Relaxed structures: Ca2AlNbO6

One point defect at a time was put into Ca2AlNbO6: O vacancy (site 1 of 3); Nb vacancy; O interstitial. The perfect cell has 40 atoms. Its lattice was held, and the atoms relaxed.

Ca2AlNbO6 (P21/c), relaxed in r2SCAN:
{"group": "P2_1/c", "cell": {"a": 5.36, "b": 5.425, "c": 9.297, "beta": 125.08}, "sites": [["Al", "2a", 0, 0, 0], ["Ca", "4e", 0.2413, 0.0369, 0.749], ["Nb", "2d", 0.5, 0, 0.5], ["O", "4e", 0.1698, 0.2171, 0.4625], ["O", "4e", 0.2449, 0.7085, 0.462], ["O", "4e", 0.3172, 0.0164, 0.245]]}

A neutral O vacancy (site 1 of 3) in Ca2AlNbO6 (P21/c), 40-atom cell, relaxed in r2SCAN:
39
Lattice="5.3597 5.4254 0.0002 -5.3597 5.4254 -0.0002 -5.3428 0 7.6083" pbc="T T T"
Al 0.019 5.412 0.013
Nb -2.659 8.158 0.011
O -1.111 1.53 0.285
O -1.483 4.265 0.284
O 3.819 4.305 0.277
O -1.092 6.918 0.282
O -3.053 2.616 1.941
Ca -0.057 2.895 1.928
O -4.983 5.342 1.856
O 0.406 5.331 1.867
Ca -2.635 5.621 1.897
Ca 2.721 5.621 1.915
O -3.077 8.085 1.924
Ca -0.018 8.324 1.895
O -1.563 4.248 3.515
O -1.175 7.001 3.489
O -1.567 9.671 3.518
O -1.17 1.58 3.563
Al -2.676 2.716 3.809
Nb -5.352 5.412 3.803
Nb 0.007 5.429 3.808
Al -2.676 8.144 3.802
O -3.788 1.184 4.095
O -4.188 3.839 4.073
O -3.795 6.615 4.067
O -4.19 9.272 4.107
Ca -5.292 2.534 5.733
O -2.316 2.845 5.684
Ca -8.063 5.226 5.703
Ca -2.701 5.261 5.671
O -0.376 5.528 5.744
Ca -5.303 7.928 5.718
O -2.283 8.219 5.664
O -5.693 5.452 5.753
O -9.196 6.59 7.312
O -3.83 6.553 7.311
O -4.237 9.327 7.327
Al -5.336 0.015 7.602
Nb -2.654 8.128 7.607

A neutral O vacancy (site 1 of 3) in Ca2AlNbO6 (P21/c), 40-atom cell, relaxed in PBEsol:
39
Lattice="5.3403 5.4196 0.0009 -5.3403 5.4196 -0.0009 -5.3226 0 7.5869" pbc="T T T"
Al 0.032 5.386 0.007
Nb -2.628 8.133 0.014
O -1.099 1.541 0.295
O -1.492 4.27 0.294
O 3.794 4.306 0.29
O -1.087 6.921 0.292
O -4.948 5.327 1.85
O -3.06 2.607 1.934
Ca -0.062 2.907 1.922
O 0.418 5.325 1.865
Ca -2.624 5.621 1.9
Ca 2.715 5.63 1.91
O -3.082 8.065 1.913
Ca -0.017 8.331 1.896
O -1.159 1.584 3.534
O -1.562 4.25 3.495
O -1.164 6.999 3.466
O -1.566 9.666 3.493
Al -2.666 2.712 3.8
Nb -5.336 5.407 3.793
Nb 0.007 5.424 3.797
Al -2.666 8.134 3.79
O -3.769 1.176 4.097
O -4.18 3.832 4.083
O -3.776 6.6 4.067
O -4.182 9.258 4.106
O -2.26 8.221 5.649
Ca -5.271 2.513 5.719
O -2.288 2.848 5.673
Ca -8.042 5.201 5.684
Ca -2.696 5.239 5.655
O -5.694 5.46 5.733
O -0.39 5.532 5.727
Ca -5.27 7.902 5.698
O -3.813 6.546 7.273
O -9.153 6.582 7.276
O -4.232 9.31 7.294
Al -5.316 0.016 7.581
Nb -2.645 8.121 7.586

A neutral Nb vacancy in Ca2AlNbO6 (P21/c), 40-atom cell, spin-polarized, relaxed in r2SCAN:
{"group": "P-1", "cell": {"a": 7.626, "b": 7.626, "c": 9.297, "alpha": 113.82, "beta": 113.82, "gamma": 90.7}, "sites": [["Al", "1a", 0, 0, 0], ["Al", "1e", 0.5, 0.5, 0], ["Al", "2i", 0.2355, 0.7415, 0.4866], ["Ca", "2i", 0.1116, 0.6685, 0.7565], ["Ca", "2i", 0.1265, 0.1265, 0.7451], ["Ca", "2i", 0.3812, 0.8438, 0.2434], ["Ca", "2i", 0.4083, 0.3197, 0.2257], ["Nb", "1c", 0, 0.5, 0], ["Nb", "2i", 0.2614, 0.2636, 0.504], ["O", "2i", 0.0096, 0.7996, 0.5283], ["O", "2i", 0.0555, 0.774, 0.0317], ["O", "2i", 0.0722, 0.6032, 0.2516], ["O", "2i", 0.162, 0.1654, 0.2523], ["O", "2i", 0.2123, 0.0256, 0.9602], ["O", "2i", 0.2328, 0.5316, 0.5443], ["O", "2i", 0.2722, 0.4811, 0.0421], ["O", "2i", 0.2786, 0.9826, 0.4744], ["O", "2i", 0.3568, 0.3424, 0.7622], ["O", "2i", 0.3922, 0.9276, 0.7208], ["O", "2i", 0.4253, 0.7028, 0.943], ["O", "2i", 0.467, 0.6824, 0.452]]}

A neutral Nb vacancy in Ca2AlNbO6 (P21/c), 40-atom cell, spin-polarized, relaxed in PBEsol:
{"group": "P-1", "cell": {"a": 7.609, "b": 7.609, "c": 9.268, "alpha": 113.77, "beta": 113.77, "gamma": 90.84}, "sites": [["Al", "1a", 0, 0, 0], ["Al", "1e", 0.5, 0.5, 0], ["Al", "2i", 0.2346, 0.741, 0.4858], ["Ca", "2i", 0.1172, 0.673, 0.7593], ["Ca", "2i", 0.1262, 0.1269, 0.7447], ["Ca", "2i", 0.3851, 0.8446, 0.2375], ["Ca", "2i", 0.4135, 0.3156, 0.2225], ["Nb", "1c", 0, 0.5, 0], ["Nb", "2i", 0.2621, 0.2642, 0.5032], ["O", "2i", 0.0099, 0.8019, 0.5301], ["O", "2i", 0.0552, 0.7742, 0.0341], ["O", "2i", 0.0681, 0.5999, 0.2506], ["O", "2i", 0.1621, 0.1661, 0.2501], ["O", "2i", 0.2124, 0.0252, 0.9575], ["O", "2i", 0.2316, 0.5306, 0.5446], ["O", "2i", 0.2732, 0.4814, 0.0435], ["O", "2i", 0.2767, 0.9806, 0.4694], ["O", "2i", 0.3555, 0.3387, 0.7592], ["O", "2i", 0.3919, 0.9233, 0.7198], ["O", "2i", 0.4258, 0.7072, 0.9505], ["O", "2i", 0.4663, 0.6813, 0.4519]]}

A neutral O interstitial in Ca2AlNbO6 (P21/c), 40-atom cell, relaxed in r2SCAN:
41
Lattice="5.3597 5.4254 0.0002 -5.3597 5.4254 -0.0002 -5.3428 0 7.6083" pbc="T T T"
O -1.17 7.009 0.127
O -1.162 1.516 0.224
O -1.531 4.314 0.264
O 3.822 4.306 0.267
O 0.128 5.816 1.682
Ca -0.056 2.715 1.845
O -5.021 5.422 1.829
O -3.063 2.637 1.912
Ca -2.633 5.623 1.887
Ca 2.903 5.732 1.88
O -3.047 7.982 1.923
Ca -0.08 8.317 1.894
O 0.942 4.726 2.179
O -1.524 4.245 3.449
O -1.193 1.586 3.516
O -1.565 9.671 3.466
O -1.193 7.015 3.609
Al -2.687 2.732 3.774
Nb -5.357 5.424 3.783
Nb 0.011 5.406 3.831
Al -2.691 8.155 3.829
O -4.19 3.873 4.02
O -3.824 1.215 4.062
O -3.823 6.62 4.083
O -4.156 9.257 4.334
O -2.348 2.874 5.627
Ca -5.314 2.521 5.666
Ca -8.117 5.247 5.677
Ca -2.706 5.279 5.674
O -5.8 5.498 5.677
O -0.381 5.483 5.727
Ca -5.386 7.963 5.719
O -2.241 8.267 5.678
O -3.875 6.604 7.207
O -4.278 3.947 7.287
O -9.249 6.604 7.278
O -4.256 9.345 7.346
Al -5.416 5.455 7.45
Nb -2.718 2.759 7.589
Al -0.001 5.432 7.576
Nb -2.704 8.168 7.561

A neutral O interstitial in Ca2AlNbO6 (P21/c), 40-atom cell, relaxed in PBEsol:
41
Lattice="5.3403 5.4196 0.0009 -5.3403 5.4196 -0.0009 -5.3226 0 7.5869" pbc="T T T"
O -1.157 7.008 0.149
O -1.153 1.52 0.231
O -1.533 4.312 0.277
O 3.8 4.306 0.278
O 0.147 5.81 1.685
Ca -0.064 2.724 1.838
O -4.986 5.408 1.824
O -3.066 2.629 1.905
Ca -2.617 5.632 1.882
Ca 2.897 5.736 1.877
O -3.054 7.968 1.916
Ca -0.081 8.319 1.889
O 0.957 4.713 2.178
O -1.523 4.246 3.426
O -1.562 9.667 3.445
O -1.18 1.589 3.492
O -1.182 7.016 3.583
Al -2.676 2.729 3.764
Nb -5.337 5.418 3.771
Nb 0.011 5.402 3.813
Al -2.683 8.147 3.815
O -4.18 3.864 4.027
O -3.804 1.207 4.062
O -3.804 6.606 4.083
O -4.15 9.244 4.332
Ca -5.293 2.502 5.649
O -2.321 2.876 5.616
Ca -8.096 5.226 5.659
Ca -2.701 5.259 5.657
O -5.8 5.506 5.658
O -0.394 5.487 5.707
Ca -5.36 7.941 5.704
O -2.22 8.269 5.662
O -9.206 6.591 7.243
O -3.854 6.591 7.175
O -4.268 3.935 7.258
O -4.247 9.325 7.314
Al -5.399 5.449 7.43
Nb -2.694 8.158 7.541
Nb -2.708 2.755 7.568
Al -0.001 5.425 7.553
